Relaxed structures from a DFT study of interstitial P in WO3 (P21/c)

They can include metastable forms and reference structures, such as a clean host or a free molecule. Learned potentials proposed many of the starting structures, and made any amorphous part.

A periodic cell (O48PW16, charge +3), relaxed in r2SCAN:
65
Lattice="0 -10.3897 0 10.5708 0 0.0118 5.0934 -5.1948 7.7434" pbc="T T T"
O 3.98 -6.695 0.04
O 1.606 -8.795 0.124
O 9.289 -6.778 0.092
O 4.097 -1.633 0.055
O 9.213 -1.616 0.081
P 3.151 -9.164 0.574
O 2.557 -10.445 1.491
O 7.687 -10.629 1.706
O 10.21 -10.13 1.684
W 6.593 -9.197 1.693
O 2.358 -5.441 1.74
O 7.544 -5.398 1.66
O 10.233 -4.955 1.741
O 4.934 -4.884 1.726
W 1.235 -4.016 1.675
W 6.448 -3.854 1.695
O 5.04 -10.168 1.795
W 11.521 -9.038 2.047
O 2.946 -8.146 1.96
O 5.5 -7.495 2.132
O 2.773 -2.764 2.118
O 10.757 -2.355 2.15
W 3.899 -11.76 2.227
O 8.109 -7.993 2.153
O 10.74 -7.476 2.226
W 4.008 -6.498 2.184
W 8.997 -6.412 2.181
O 8.07 -2.899 2.214
O 5.495 -2.328 2.249
W 9.182 -1.473 2.193
O 11.847 -9.442 3.804
O 6.5 -9.329 3.818
O 6.48 -4.273 3.808
O 11.785 -4.147 3.826
O 3.797 -11.405 3.933
O 9.146 -11.396 3.886
O 3.835 -6.241 3.902
O 9.055 -6.148 3.901
W 6.408 -8.966 5.537
O 10.21 -8.053 5.536
W 6.57 -3.93 5.517
W 11.702 -3.779 5.545
O 10.171 -13.193 5.59
O 7.592 -12.835 5.561
O 12.872 -12.781 5.631
O 4.863 -7.997 5.589
O 7.577 -7.596 5.618
O 12.844 -7.597 5.587
O 4.945 -13.264 5.675
W 11.869 -9.08 5.694
W 9.097 -11.565 6.046
O 5.319 -10.605 6.001
O 10.622 -10.581 6.015
O 7.907 -10.215 5.998
O 13.229 -10.214 6.039
O 10.624 -5.407 5.99
O 7.935 -5.079 6.034
O 13.219 -5.014 6.046
W 14.52 -11.769 6.099
W 9.237 -6.559 6.062
W 14.402 -6.376 6.117
O 5.336 -5.384 6.108
O 11.659 -14.021 7.722
O 6.371 -8.844 7.705
O 11.642 -8.73 7.702

A periodic cell (O48PW16, charge +3), relaxed in r2SCAN:
65
Lattice="0 -10.3897 0 10.5708 0 0.0118 5.0934 -5.1948 7.7434" pbc="T T T"
O 6.567 -8.766 0.013
O 9.227 -6.776 0.047
O 1.285 -3.524 0.02
O 4.29 -6.513 0.096
O 4.007 -1.665 0.061
O 9.486 -1.419 0.121
P 1.531 -6.738 0.883
O 2.649 -7.805 1.557
O 2.351 -10.744 1.731
O 7.607 -10.669 1.667
O 4.948 -10.177 1.674
W 1.225 -9.383 1.738
W 6.46 -9.208 1.696
O 2.245 -5.521 1.706
O 10.247 -4.892 1.707
W 6.593 -3.917 1.693
O 7.613 -5.486 1.751
W 11.663 -3.765 1.755
O 10.956 -7.36 1.937
O 8.181 -2.911 1.91
O 4.961 -4.887 2.043
O 10.179 -10.092 2.057
O 5.585 -2.345 2.133
W 9.078 -11.717 2.199
O 8.14 -8.08 2.168
W 9.086 -6.567 2.157
W 4.067 -6.458 2.226
O 2.869 -2.932 2.19
W 3.959 -1.489 2.179
O 5.442 -7.596 2.28
O 10.77 -2.25 2.269
O 12.061 -9.104 3.736
O 6.499 -9.434 3.818
O 11.773 -4.215 3.829
O 6.719 -4.021 3.827
O 8.873 -11.565 3.92
O 3.914 -11.444 3.872
O 3.675 -6.387 3.921
O 9.211 -6.254 3.868
W 6.455 -9.008 5.533
W 11.779 -8.976 5.508
O 10.23 -8.031 5.531
W 11.74 -3.819 5.547
O 4.955 -13.206 5.57
O 10.204 -13.216 5.616
O 12.891 -12.821 5.564
O 4.91 -8.032 5.608
O 7.611 -7.626 5.551
W 6.489 -3.805 5.562
O 10.669 -10.606 5.684
O 5.384 -5.437 5.785
O 7.635 -12.832 5.904
O 12.876 -7.6 5.867
O 5.349 -10.598 6.034
O 13.239 -10.232 5.983
W 9.18 -11.574 6.086
W 14.42 -11.614 6.063
O 7.975 -10.21 6.072
W 9.153 -6.434 6.09
W 14.453 -6.391 6.116
O 10.66 -5.428 6.062
O 7.976 -5.068 6.054
O 13.272 -5.01 6.077
O 6.178 -14.311 7.733
O 11.534 -9.002 7.704

A periodic cell (O48PW16, charge +5), relaxed in r2SCAN:
65
Lattice="0 -10.3897 0 10.5708 0 0.0118 5.0934 -5.1948 7.7434" pbc="T T T"
O 9.287 -6.751 0.03
O 4.048 -1.617 0.009
O 4.118 -6.744 0.051
O 9.525 -1.625 0.147
O 2.412 -10.581 1.475
W 1.317 -9.184 1.625
O 2.33 -5.397 1.577
O 7.691 -5.434 1.644
W 1.29 -3.948 1.618
O 7.588 -10.592 1.69
W 6.625 -3.981 1.68
O 10.316 -10.173 1.827
W 6.605 -8.863 1.778
O 5.021 -4.937 1.831
W 4.155 -1.241 1.823
O 4.989 -10.06 1.893
O 10.264 -4.804 1.877
O 2.809 -7.947 2.043
O 8.157 -7.999 2.079
O 8.193 -2.813 2.055
W 9.014 -11.551 2.177
O 5.505 -7.496 2.231
O 10.759 -7.469 2.171
W 3.875 -6.458 2.202
W 9.316 -6.451 2.185
O 5.548 -2.268 2.176
O 2.975 -2.992 2.286
O 11.409 -2.202 2.768
P 12.744 -12.823 3.649
O 3.257 -11.611 3.656
O 6.656 -9.355 3.798
O 11.887 -9.271 3.812
O 6.59 -4.099 3.836
O 9.038 -11.402 3.917
O 3.759 -6.194 3.916
O 9.043 -6.197 3.918
O 12.237 -4.034 3.952
O 12.711 -12.679 5.291
O 4.778 -13.168 5.432
W 6.354 -14.087 5.53
W 6.526 -9.246 5.538
W 11.689 -8.911 5.521
O 10.134 -7.996 5.51
O 10.222 -13.294 5.647
O 4.928 -8.049 5.577
O 7.535 -12.728 5.685
O 7.481 -7.545 5.66
O 12.869 -7.535 5.732
O 5.282 -10.639 5.835
O 10.686 -5.516 5.83
W 11.773 -4.144 5.839
O 10.629 -10.583 5.923
W 8.88 -6.469 5.905
O 5.355 -5.385 5.949
W 9.282 -11.778 6.056
W 14.304 -11.585 6.069
O 7.931 -10.196 6.059
O 13.204 -10.189 6.062
W 14.584 -6.59 6.139
O 7.984 -4.956 6.068
O 13.291 -4.984 6.26
O 6.243 -13.951 7.673
O 11.668 -13.91 7.729
O 11.594 -8.808 7.722
O 6.323 -8.734 7.68

A periodic cell (O120PW40, charge +5), relaxed in r2SCAN:
161
Lattice="5.0934 -10.3897 7.7434 -10.3788 -5.1948 -7.7494 5.4774 -10.3897 -7.7316" pbc="T T T"
W -3.841 -14.173 -13.502
O -1.15 -16.527 -11.705
O -3.596 -14.702 -11.678
O -6.385 -11.313 -11.576
O 0.039 -18.387 -10.014
O -5.212 -13.191 -9.983
O -2.532 -12.836 -9.954
O -2.591 -18.001 -9.923
W 1.541 -14.367 -9.939
W -3.714 -14.182 -9.9
O 0.083 -13.213 -9.923
W -1.14 -16.88 -9.45
O 0.469 -15.826 -9.545
O -4.799 -10.622 -9.466
W -1.1 -21.918 -9.385
O -2.219 -20.531 -9.368
O -4.806 -15.779 -9.416
O -2.203 -15.41 -9.402
W -0.929 -11.68 -9.392
W -6.348 -11.585 -9.379
O 0.534 -10.628 -9.38
O -2.156 -10.258 -9.427
O -7.494 -10.207 -9.36
O 1.478 -19.183 -7.805
O 1.522 -14 -7.779
O -3.752 -13.863 -7.833
O -3.77 -8.796 -7.791
O -1.101 -22.367 -7.686
O -1.05 -17.249 -7.747
O -1.108 -12.095 -7.695
O -6.311 -12.033 -7.668
O -6.21 -7.001 -7.747
O 3.995 -12.091 -7.603
O -8.177 -5.551 -6.683
O -2.632 -15.774 -6.192
W -3.776 -14.429 -6.164
O 2.622 -21.016 -6.09
W 1.472 -19.612 -6.105
O -0.07 -15.417 -6.077
W 1.438 -14.411 -6.075
O -2.637 -10.596 -6.096
O -5.318 -10.227 -6.056
O -0.053 -10.184 -6.102
W -3.803 -9.22 -6.088
W 1.397 -9.088 -6.068
O -0.07 -20.569 -6.04
O 2.619 -15.794 -6.042
O 5.193 -15.359 -6.034
O 2.573 -10.562 -5.997
O 5.162 -10.109 -5.932
W -1.393 -21.983 -5.56
O -2.299 -18.378 -5.625
O 2.996 -18.402 -5.591
O 0.347 -12.815 -5.571
O 5.601 -12.7 -5.572
W -6.671 -11.602 -5.577
O -7.624 -8.002 -5.648
O -2.32 -7.967 -5.574
O 2.998 -7.976 -5.561
O 0.374 -7.545 -5.575
W -6.423 -6.64 -5.646
O 3.012 -23.65 -5.537
O 0.374 -23.069 -5.541
O 0.401 -18.004 -5.512
W -1.107 -17.023 -5.537
W 4.104 -16.976 -5.525
O 2.933 -13.2 -5.453
W -1.125 -11.766 -5.529
W 3.944 -11.72 -5.482
O -4.934 -7.609 -5.503
W -1.203 -6.549 -5.538
O -2.391 -13.155 -5.347
O -4.82 -12.76 -5.178
O 1.516 -19.881 -3.93
O -3.813 -14.881 -3.861
O 1.393 -14.615 -3.919
O 6.683 -14.578 -3.931
O -1.099 -11.263 -3.864
O -6.61 -11.246 -3.857
O -3.799 -9.456 -3.931
O 1.409 -9.382 -3.911
O -3.844 -4.212 -3.936
O 4.094 -21.79 -3.832
O -1.244 -16.576 -3.838
O 4.061 -16.594 -3.818
O 4.027 -11.329 -3.78
O -1.219 -6.169 -3.832
W -4.121 -13.215 -3.477
O -2.758 -12.586 -2.493
O -5.509 -13.181 -2.373
O -0.086 -18.453 -2.252
W 1.513 -19.533 -2.22
W 6.689 -19.372 -2.183
O 5.162 -18.41 -2.151
O -2.721 -18.013 -2.163
O 2.56 -18.045 -2.178
O 7.821 -17.956 -2.165
W 1.341 -14.165 -2.222
W 6.562 -14.225 -2.218
O -0.176 -13.173 -2.209
O 5.104 -13.173 -2.202
O 2.527 -12.798 -2.165
W -3.905 -8.983 -2.235
W 1.377 -8.997 -2.201
O -0.158 -7.996 -2.178
O -2.766 -7.577 -2.18
O 2.547 -7.608 -2.153
W 1.358 -3.79 -2.22
O -0.139 -2.775 -2.206
O -2.742 -2.39 -2.114
O -4.998 -10.617 -1.763
W -1.071 -16.997 -1.716
W 4.008 -16.804 -1.66
O 0.275 -15.797 -1.731
O 5.573 -15.803 -1.723
O 2.872 -15.416 -1.694
W -1.228 -11.555 -1.664
O 0.299 -10.583 -1.652
O -2.375 -10.153 -1.66
W -1.204 -6.425 -1.663
O 0.296 -5.398 -1.715
O -2.373 -4.987 -1.7
O 8.293 -20.551 -1.638
W 4.029 -11.574 -1.618
O 2.872 -10.186 -1.645
W -1.363 -1.326 -1.576
O -2.371 -15.481 -1.348
O -4.766 -16.101 -1.033
P -3.551 -15.468 -0.389
O 1.32 -13.966 -0.061
O 6.519 -13.91 -0.055
O 1.236 -3.527 -0.056
O 6.64 -19.135 -0.032
O -3.948 -14.007 0.028
O -1.334 -12.048 0.017
O 1.309 -8.747 -0.024
O -1.274 -6.804 0.044
O 3.992 -17.184 0.051
O 3.98 -11.984 0.083
O -0.303 -15.377 1.616
W 1.221 -14.371 1.637
O 2.41 -15.756 1.687
O 7.62 -15.735 1.697
O 4.992 -15.322 1.708
W 6.393 -14.186 1.669
O 2.436 -10.541 1.732
O -0.246 -10.191 1.696
O 5.054 -10.121 1.663
W 1.211 -9.116 1.683
O 2.351 -5.359 1.671
W 1.093 -3.799 1.664
O 2.787 -13.15 2.228
O 0.197 -12.778 2.154
O 5.473 -12.676 2.183
W -1.349 -11.807 2.194
O 2.818 -7.976 2.183
O 0.205 -7.56 2.197
W 3.822 -11.69 2.259
O 6.529 -14.566 3.814
O 1.259 -9.407 3.846
O 3.933 -11.31 3.968

A periodic cell (O48PW16, charge +5), relaxed in r2SCAN:
65
Lattice="0 -10.3897 0 10.5708 0 0.0118 5.0934 -5.1948 7.7434" pbc="T T T"
O 1.341 -3.484 0.049
O 9.152 -6.826 0.06
O 3.925 -1.54 0.078
O 9.246 -1.706 0.15
P 5.145 -8.245 0.529
O 4.988 -9.651 1.28
O 2.407 -5.414 1.594
O 4.936 -4.958 1.633
O 7.623 -10.717 1.672
O 10.277 -10.213 1.662
W 1.106 -9.077 1.675
O 10.304 -4.945 1.688
W 6.372 -3.853 1.688
O 2.446 -10.511 1.793
O 7.671 -5.401 1.809
W 1.253 -3.984 1.79
O 5.475 -7.445 1.86
O 5.497 -2.258 2.002
O 10.714 -7.54 2.072
W 9.264 -1.511 2.092
W 3.756 -11.732 2.158
W 6.788 -9.289 2.216
W 9.127 -6.411 2.177
O 8.112 -2.851 2.247
O 8.091 -8.089 2.292
O 2.781 -7.91 2.282
W 3.78 -6.442 2.322
O 2.809 -2.839 2.3
O 10.811 -2.395 2.329
O 4.045 -11.334 3.837
O 11.699 -9.369 3.837
O 11.869 -4.389 3.777
O 6.365 -4.223 3.791
O 9.083 -11.255 3.874
O 6.445 -9.545 3.931
O 9.215 -6.212 3.904
O 3.886 -6.08 4.003
O 10.237 -13.213 5.293
O 7.6 -12.862 5.444
O 12.933 -12.843 5.407
O 12.916 -7.607 5.548
W 6.549 -3.928 5.519
W 11.741 -3.781 5.457
W 11.877 -9.095 5.556
O 4.916 -8.004 5.644
O 7.618 -7.705 5.596
O 4.933 -13.23 5.662
W 9.095 -11.565 5.703
O 10.24 -8.015 5.714
O 13.22 -10.291 5.929
W 6.388 -8.958 5.877
O 7.893 -5.123 5.929
O 10.583 -10.646 6.049
W 14.501 -11.749 6.09
W 9.253 -6.509 6.086
O 5.266 -5.413 6.109
O 10.601 -5.322 6.105
O 5.324 -10.581 6.194
O 7.917 -10.319 6.194
W 14.327 -6.358 6.165
O 13.164 -5.012 6.225
O 11.584 -13.624 7.604
O 9.152 -12.633 7.598
O 6.448 -14.022 7.707
O 11.764 -8.86 7.721

A periodic cell (O48PW16, charge +5), relaxed in HSE06:
65
Lattice="0 -10.3897 0 10.5708 0 0.0118 5.0934 -5.1948 7.7434" pbc="T T T"
O 3.943 -1.611 0.014
O 9.431 -1.6 0.029
O 9.008 -6.925 0.104
O 1.326 -3.599 0.065
O 2.242 -5.499 1.086
W 6.442 -9.104 1.507
O 7.707 -10.383 1.55
O 5.03 -10.161 1.57
W 1.24 -9.251 1.625
W 6.495 -4.007 1.611
O 2.441 -10.588 1.717
O 7.724 -5.318 1.746
O 4.987 -5.056 1.676
O 10.303 -10.252 1.789
O 10.325 -4.969 1.806
O 2.682 -7.938 1.973
W 11.662 -3.719 2.001
O 7.969 -2.658 2.01
O 10.563 -7.669 2.086
W 3.79 -6.539 2.066
O 5.408 -2.417 2.068
W 3.941 -11.776 2.211
W 8.997 -11.611 2.199
W 9.23 -6.505 2.242
O 2.736 -2.812 2.223
O 10.651 -2.343 2.3
O 7.731 -7.84 2.548
O 5.359 -7.644 2.495
O 3.539 -6.082 3.691
O 11.86 -9.314 3.797
O 11.92 -4.345 3.794
O 6.54 -4.11 3.779
O 4.003 -11.379 3.884
O 8.933 -11.348 3.898
O 6.485 -9.688 3.914
O 9.276 -6.135 3.918
W 6.476 -8.015 4.207
O 5.006 -7.777 5.207
O 7.77 -7.61 5.347
O 10.358 -13.191 5.395
O 13.018 -12.867 5.548
W 11.682 -9.087 5.509
W 6.39 -3.895 5.498
W 11.863 -3.88 5.55
O 5.039 -13.078 5.552
O 10.349 -7.915 5.554
O 7.716 -12.864 5.706
O 13.005 -7.685 5.702
O 10.616 -10.599 5.847
O 5.29 -5.348 5.802
W 9.21 -11.854 6.041
O 13.384 -10.261 5.996
O 7.956 -5.053 5.99
W 14.342 -6.508 6.089
W 9.171 -6.364 6.092
O 10.674 -5.314 6.091
O 13.246 -5.028 6.124
W 14.418 -11.681 6.209
O 8.004 -10.294 6.424
O 5.595 -10.874 6.782
P 6.837 -10.233 7.38
O 11.656 -13.785 7.608
O 11.652 -8.931 7.648
O 6.316 -14.139 7.664
O 9.377 -12.179 7.741

A periodic cell (O48PW16, charge +4, net moment 1 μB), relaxed in HSE06:
65
Lattice="0 -10.3897 0 10.5708 0 0.0118 5.0934 -5.1948 7.7434" pbc="T T T"
O 1.1 -8.564 0.026
O 3.974 -6.707 0.039
O 4.085 -1.591 0.092
O 9.286 -1.482 0.06
P 0.459 -7.212 0.388
O 2.39 -10.661 1.594
O 7.685 -5.393 1.605
O 5.016 -10.183 1.743
W 6.436 -9.069 1.688
W 1.14 -3.869 1.693
W 6.49 -3.938 1.71
O 7.706 -10.54 1.842
O 10.336 -10.14 1.821
O 2.433 -5.371 1.82
O 5.057 -4.963 1.778
O 10.29 -5.012 1.768
O 5.461 -7.545 2.037
O 10.791 -7.444 1.953
O 10.759 -2.364 2.043
W 3.986 -1.454 2.04
W 11.902 -9.366 2.083
O 2.763 -8.032 2.102
O 8.118 -7.941 2.136
O 2.846 -2.802 2.097
O 8.084 -2.828 2.101
W 9.066 -11.709 2.181
W 3.798 -6.533 2.185
W 9.008 -6.424 2.285
O 5.516 -2.365 2.269
O 3.725 -11.309 3.816
O 6.527 -9.246 3.828
O 6.635 -4.237 3.773
O 11.809 -4.086 3.837
O 9.209 -11.5 3.898
O 11.868 -9.404 3.882
O 3.901 -6.325 3.905
O 9.013 -6.126 3.978
O 4.978 -13.153 5.381
W 6.435 -3.777 5.444
O 7.633 -12.835 5.606
W 6.644 -9.083 5.554
O 10.213 -7.932 5.557
W 11.91 -3.92 5.568
O 10.281 -13.194 5.702
O 12.954 -12.807 5.664
W 3.784 -11.478 5.658
W 11.656 -8.906 5.744
O 4.981 -8.001 5.713
O 7.64 -7.569 5.675
O 12.896 -7.641 5.671
O 5.324 -10.583 5.857
O 7.964 -10.253 5.91
O 13.228 -5.091 5.921
O 10.629 -10.539 6.015
O 10.568 -5.36 5.961
O 5.355 -5.324 6.002
W 9.258 -11.752 6.06
O 13.236 -10.209 6.127
W 4.009 -6.526 6.07
W 9.054 -6.298 6.116
O 7.896 -4.971 6.223
O 11.725 -14.099 7.716
O 14.689 -12.107 7.66
O 6.421 -8.931 7.715
O 11.599 -8.753 7.719

A periodic cell (O48PW16, charge +3), relaxed in HSE06:
65
Lattice="0 -10.3897 0 10.5708 0 0.0118 5.0934 -5.1948 7.7434" pbc="T T T"
O 9.175 -6.779 0.06
O 4.009 -6.739 0.081
O 1.439 -3.547 0.06
O 3.961 -1.548 0.092
O 9.254 -1.532 0.089
P 1.006 -6.287 0.897
O 10.512 -5.159 1.498
O 7.645 -10.575 1.747
O 4.998 -10.083 1.71
W 1.229 -9.292 1.698
W 6.575 -9.088 1.684
O 2.233 -5.547 1.747
W 6.386 -3.909 1.699
O 2.373 -10.696 1.786
O 10.258 -10.169 1.782
O 7.703 -5.346 1.797
O 4.951 -4.968 1.76
W 1.382 -3.625 1.792
O 10.938 -7.406 1.964
O 2.85 -8.071 2.092
O 8.036 -2.813 2.138
O 10.717 -2.381 2.143
O 5.493 -2.311 2.134
W 9.054 -11.752 2.198
W 4.024 -11.593 2.196
O 8.149 -8.028 2.227
O 5.549 -7.532 2.179
W 3.947 -6.665 2.215
W 9.03 -6.474 2.191
O 2.917 -2.828 2.237
O 6.461 -9.371 3.832
O 11.742 -9.277 3.791
O 11.711 -4.186 3.788
O 6.454 -4.141 3.817
O 9.099 -11.455 3.899
O 3.944 -11.344 3.901
O 3.848 -6.289 3.9
O 9.229 -6.181 3.874
O 12.927 -12.871 5.525
W 6.465 -9.001 5.533
W 11.704 -8.984 5.522
W 6.428 -3.804 5.532
W 11.737 -3.823 5.512
O 10.247 -13.171 5.629
O 4.954 -13.142 5.631
O 7.643 -12.88 5.635
O 10.216 -7.957 5.622
O 7.652 -7.665 5.574
O 12.91 -7.675 5.646
O 4.961 -7.969 5.662
O 10.548 -10.545 5.974
O 7.857 -10.303 6.03
O 13.122 -10.293 5.988
O 5.276 -5.354 6
O 7.885 -5.103 5.982
O 13.161 -5.09 5.993
W 9.117 -11.618 6.103
W 14.368 -11.59 6.085
O 5.236 -10.514 6.074
W 9.119 -6.397 6.121
W 14.408 -6.419 6.111
O 10.58 -5.345 6.07
O 6.416 -14.148 7.736
O 11.747 -13.962 7.737
O 11.622 -8.869 7.736

A periodic cell (O48PW16, charge +2, net moment 1 μB), relaxed in HSE06:
65
Lattice="0 -10.3897 0 10.5708 0 0.0118 5.0934 -5.1948 7.7434" pbc="T T T"
O 1.075 -8.604 0.062
O 3.979 -6.672 0.061
O 4.037 -1.533 0.065
O 9.249 -1.487 0.066
P 0.652 -7.051 0.318
O 7.716 -5.425 1.599
O 2.379 -10.587 1.711
W 6.442 -9.071 1.692
W 1.138 -3.866 1.687
O 5.01 -10.169 1.761
O 10.281 -10.17 1.831
O 5.083 -4.988 1.793
O 10.297 -4.976 1.771
W 6.477 -3.916 1.75
O 7.674 -10.595 1.862
O 10.817 -7.412 1.918
O 2.471 -5.314 1.897
W 11.799 -9.293 2.04
O 5.476 -7.553 2.025
O 10.758 -2.344 2.029
W 3.93 -1.404 2.046
O 2.777 -7.99 2.106
O 8.123 -8.011 2.098
O 8.112 -2.874 2.118
O 2.808 -2.769 2.066
W 9.059 -11.734 2.196
W 3.802 -6.527 2.203
W 9.03 -6.481 2.201
O 5.505 -2.374 2.154
O 6.513 -9.251 3.823
O 11.764 -9.26 3.847
O 6.611 -4.202 3.798
O 11.786 -4.048 3.834
O 9.192 -11.534 3.917
O 3.789 -11.423 3.856
O 3.948 -6.339 3.931
O 9.06 -6.206 3.907
O 4.979 -13.174 5.432
W 6.462 -3.796 5.502
O 7.626 -12.824 5.643
W 6.64 -9.081 5.552
O 10.173 -7.948 5.633
O 7.61 -7.568 5.644
W 11.903 -3.917 5.568
O 10.256 -13.213 5.737
O 12.92 -12.819 5.693
W 3.819 -11.525 5.728
O 4.967 -8.009 5.734
O 12.899 -7.622 5.67
O 5.308 -10.553 5.845
W 11.697 -8.915 5.784
O 7.96 -10.247 5.898
O 10.589 -5.37 5.938
O 13.239 -5.085 5.893
O 10.612 -10.559 5.988
O 13.196 -10.227 6.017
O 5.355 -5.343 6.038
W 9.259 -11.75 6.075
W 4.004 -6.526 6.075
W 9.102 -6.354 6.071
O 7.904 -4.999 6.121
O 11.727 -14.136 7.711
O 14.73 -12.083 7.665
O 6.434 -8.935 7.704
O 11.643 -8.793 7.708

A periodic cell (O48PW16, charge +5), relaxed in DD-RSH-CAM:
65
Lattice="0 -10.3897 0 10.5708 0 0.0118 5.0934 -5.1948 7.7434" pbc="T T T"
O 8.97 -6.878 0.13
O 1.315 -3.632 0.07
O 2.261 -5.495 1.076
W 6.439 -9.101 1.516
O 7.752 -10.322 1.593
O 5.076 -10.193 1.587
W 1.244 -9.262 1.637
W 6.497 -4.02 1.617
O 5.024 -5.092 1.703
O 2.474 -10.555 1.759
O 10.348 -10.298 1.832
O 7.754 -5.277 1.828
O 10.366 -5.008 1.823
O 2.667 -7.925 1.933
W 11.665 -3.71 1.997
O 7.932 -2.612 1.961
O 5.366 -2.457 2.005
O 10.527 -7.701 2.056
W 3.795 -6.558 2.055
W 3.943 -11.781 2.195
W 8.983 -11.606 2.193
W 9.254 -6.493 2.243
O 2.699 -2.787 2.184
O 10.605 -2.389 2.251
O 5.335 -7.675 2.482
O 7.695 -7.797 2.56
O 3.516 -6.105 3.658
O 11.849 -9.26 3.814
O 11.916 -4.289 3.798
O 6.52 -4.041 3.792
O 4.022 -11.441 3.856
O 8.92 -11.397 3.884
O 6.476 -9.661 3.917
O 9.316 -6.184 3.916
W 6.507 -7.996 4.202
O 5.043 -7.694 5.182
O 7.81 -7.627 5.327
O 10.394 -13.147 5.418
W 11.672 -9.092 5.518
W 6.375 -3.896 5.501
O 5.067 -13.041 5.601
O 13.049 -12.905 5.596
O 10.395 -7.882 5.612
W 11.864 -3.87 5.551
O 7.745 -12.889 5.743
O 13.048 -7.733 5.734
O 10.577 -10.562 5.814
O 5.238 -5.287 5.767
O 13.394 -10.299 5.946
O 7.918 -5.081 5.929
W 9.199 -11.856 6.044
W 14.329 -6.515 6.074
W 9.168 -6.344 6.076
O 10.626 -5.265 6.066
O 13.192 -5.075 6.079
W 14.418 -11.69 6.242
O 7.973 -10.325 6.429
O 5.587 -10.893 6.835
P 6.83 -10.254 7.396
O 11.651 -13.818 7.621
O 6.315 -14.197 7.684
O 9.395 -12.152 7.73
O 11.679 -9.012 7.659
O 9.015 -6.75 7.733
O 14.528 -6.743 7.75

A periodic cell (O48PW16, charge +4, net moment 1 μB), relaxed in DD-RSH-CAM:
65
Lattice="0 -10.3897 0 10.5708 0 0.0118 5.0934 -5.1948 7.7434" pbc="T T T"
O 1.065 -8.601 0.034
O 3.972 -6.633 0.029
O 4.094 -1.523 0.095
O 9.288 -1.403 0.051
P 0.443 -7.249 0.384
O 2.437 -10.604 1.633
O 7.734 -5.345 1.646
W 6.437 -9.075 1.693
W 1.138 -3.879 1.694
W 6.489 -3.948 1.704
O 5.065 -10.223 1.805
O 10.33 -5.057 1.817
O 5.102 -5.005 1.816
O 7.756 -10.492 1.896
O 10.386 -10.182 1.865
O 10.749 -7.48 1.925
O 2.476 -5.327 1.875
O 2.729 -7.984 2.047
O 5.429 -7.58 1.987
O 2.809 -2.759 2.039
O 8.04 -2.78 2.04
O 10.721 -2.405 1.991
W 3.98 -1.455 2.038
W 11.909 -9.35 2.094
O 8.089 -7.9 2.087
W 9.064 -11.711 2.178
W 3.801 -6.532 2.185
O 5.472 -2.41 2.229
W 9.01 -6.423 2.3
O 3.714 -11.379 3.815
O 6.529 -9.168 3.842
O 6.651 -4.181 3.772
O 11.796 -4.021 3.846
O 9.21 -11.574 3.885
O 11.882 -9.333 3.88
O 3.907 -6.395 3.896
O 9.002 -6.188 3.986
O 5.034 -13.105 5.399
W 6.445 -3.773 5.442
W 3.786 -11.488 5.647
W 6.644 -9.077 5.557
O 10.269 -7.878 5.593
W 11.911 -3.915 5.566
O 7.677 -12.884 5.653
O 13.004 -12.868 5.707
W 11.661 -8.906 5.746
O 12.941 -7.699 5.728
O 7.693 -7.624 5.737
O 10.327 -13.144 5.76
O 5.261 -10.523 5.814
O 5.027 -7.949 5.77
O 7.904 -10.306 5.859
O 5.303 -5.275 5.947
O 10.512 -5.307 5.928
O 13.171 -5.147 5.866
O 10.571 -10.49 5.953
W 9.256 -11.744 6.058
O 13.184 -10.277 6.086
W 4.007 -6.511 6.071
W 9.051 -6.289 6.12
O 7.844 -5.021 6.188
O 14.712 -12.077 7.641
O 11.727 -14.168 7.73
O 6.415 -9.008 7.727
O 11.589 -8.822 7.717

A periodic cell (O48PW16, charge +3), relaxed in DD-RSH-CAM:
65
Lattice="0 -10.3897 0 10.5708 0 0.0118 5.0934 -5.1948 7.7434" pbc="T T T"
O 1.311 -9.023 0.011
O 4.019 -6.665 0.071
O 9.155 -6.72 0.057
O 1.454 -3.608 0.067
O 3.947 -1.473 0.08
O 9.258 -1.448 0.081
P 1.027 -6.284 0.928
O 10.525 -5.182 1.53
W 1.23 -9.291 1.71
W 6.59 -9.087 1.689
W 6.374 -3.912 1.704
O 2.395 -10.66 1.845
O 7.673 -10.547 1.81
O 10.288 -10.187 1.842
O 5.034 -10.109 1.759
O 2.219 -5.551 1.78
O 4.964 -4.985 1.815
W 1.374 -3.622 1.786
O 10.937 -7.414 1.926
O 7.715 -5.316 1.865
O 2.849 -8.055 2.029
O 5.527 -7.554 2.124
O 8.009 -2.778 2.07
O 10.694 -2.398 2.082
O 5.46 -2.335 2.062
W 9.052 -11.756 2.192
W 4.023 -11.585 2.192
O 8.128 -7.992 2.173
W 3.953 -6.676 2.199
W 9.029 -6.457 2.184
O 2.886 -2.797 2.188
O 6.45 -9.305 3.846
O 11.744 -9.197 3.801
O 6.445 -4.054 3.827
O 11.705 -4.121 3.788
O 9.1 -11.539 3.888
O 3.965 -11.414 3.89
O 3.846 -6.366 3.879
O 9.237 -6.24 3.862
W 6.47 -8.999 5.543
W 11.713 -8.985 5.53
W 6.434 -3.8 5.541
W 11.744 -3.821 5.511
O 12.984 -12.941 5.571
O 7.708 -7.729 5.62
O 5.012 -13.088 5.691
O 10.31 -13.118 5.673
O 7.698 -12.943 5.696
O 5.019 -7.914 5.711
O 10.284 -7.902 5.679
O 12.969 -7.747 5.714
O 10.488 -10.494 5.92
O 13.068 -10.365 5.924
O 5.213 -5.301 5.948
O 7.822 -5.163 5.923
O 13.101 -5.16 5.931
O 5.177 -10.461 6.05
O 7.807 -10.365 5.973
O 10.514 -5.288 6.033
W 9.113 -11.614 6.095
W 14.368 -11.588 6.088
W 9.11 -6.39 6.114
W 14.402 -6.414 6.107
O 11.758 -14.037 7.749
O 11.619 -8.956 7.75
